Crystal record: Ca3ZnCu2O6 (P2/m)

This crystal was built from Ca3CdCu2O6 (P2/m; itself made from CaCuO2 by substitution) by replacing Cd by Zn.

The geometry is from PBE (420 eV cutoff) under symmetry constraints. Values from the machine-learned potential SevenNet-0 and r2SCAN follow a separate relaxation.

Computing times, on virtual CPUs of a shared Intel Xeon (Granite Rapids) server
Method | k-points | One run
PBE | 6×8×4 | 36 s on 1 CPU
r2SCAN | 6×8×4 | 78 s on 1 CPU
SevenNet-0 | n/a | under 1 s on 1 CPU
One run is the wall time to compute the 12-atom cell from scratch, at fixed geometry with those k-points, plus any analysis of its bands, orbitals and charges, which differs between methods.

The density of states is a broadened average over interpolated bands, and can be 20% or more from the value at the Fermi level itself.

Property | Method and value
Formation energy (eV/atom) | PBE gives −1.840, SevenNet-0 gives −1.891, r2SCAN gives −2.074
Volume per atom (Å³) | PBE gives 12.22, SevenNet-0 gives 12.16, r2SCAN gives 11.80
Bulk modulus (GPa) | SevenNet-0 gives 114
Density of states within 0.4 eV of E_F (states/eV per atom) | PBE gives 0.15, r2SCAN gives 0.14

It has no band gap in PBE, and the states at the Fermi level are mainly Cu d and O p.

At 0 K, SevenNet-0 finds no imaginary vibration in a supercell of 48 atoms.

The crystal is monoclinic (P2/m). Its primitive cell in fractional coordinates:
a, b, c = 5.039, 3.925, 7.489 Å; α, β, γ = 90°, 97.97°, 90°
O 0 0.5 0
O 0.6571 0 0.8302
O 0.3295 0.5 0.6669
O 0 0 0.5
O 0.6705 0.5 0.3331
O 0.3429 0 0.1698
Ca 0.5 0.5 0
Ca 0.8247 0.5 0.6612
Ca 0.1753 0.5 0.3388
Cu 0.3279 0 0.6671
Cu 0.6721 0 0.3329
Zn 0 0 0